Crystal record: AgCdCO3H (P-6m2)

AgCdCO3H was built from KCdCO3F (P-6m2) by replacing F by H, then replacing K by Ag.

VASP relaxed the cell in r2SCAN, with PBE PAW potentials (H, C, O, Ag, Cd), a 520 eV cutoff, Gaussian smearing of 0.02 eV. That geometry also served for the hybrid HSE06@PBE (GPAW). A copy was also relaxed with PBEsol (VASP).

Computing times, on virtual CPUs of a shared Intel Xeon server
Method | k-points | One run
r2SCAN (VASP) | 6×6×7 | not given
r2SCAN (GPAW) | 6×6×7 | 2.4 min on 4 CPUs
PBEsol (VASP) | 6×6×7 | not given
r2SCAN+D3(BJ) (GPAW) | 6×6×7 | 2.1 min on 4 CPUs
HSE06@PBE (GPAW) | 3×3×4 | 91 s on 2 CPUs
One run is the wall time to compute the 7-atom cell from scratch, at fixed geometry with those k-points, plus any analysis of its bands, orbitals and charges, which differs between methods.

A machine-learned potential finds that this structure, once disturbed, distorts and gains at least 40 meV per atom. The formation energy's elemental references include diamond-cubic C.

The crystal is hexagonal (P-6m2). Its primitive cell in POSCAR format:
AgCdCO3H
1.0
5.1606 0 0
-2.5803 4.4692 0
0 0 3.685
C O H Ag Cd
1 3 1 1 1
Direct
0.3333 0.6667 0.5
0.1886 0.3773 0.5
0.1886 0.8114 0.5
0.6227 0.8114 0.5
0.6667 0.3333 0
0 0 0
0.6667 0.3333 0.5

Ag has 6 O at 2.50 Å; C has 3 O at 1.29 Å.

Property | r2SCAN | HSE06@PBE | PBEsol
Band gap (eV) | 2.25 | 3.04 | 1.56
Formation energy (eV/atom) | −0.837 | n/a | −0.736
Volume per atom (Å³) | 12.14 | n/a | 11.93
Bulk modulus (GPa) | n/a | n/a | 82
Harmonic-mean electron mass (m_e) | 0.380 | n/a | 0.360
Shear modulus (GPa) | n/a | n/a | 11

In r2SCAN the gap is indirect; the conduction edge is mainly Cd s.

At 0 K, PBEsol finds it unstable, with imaginary vibration at the zone centre (down to 173i cm⁻¹).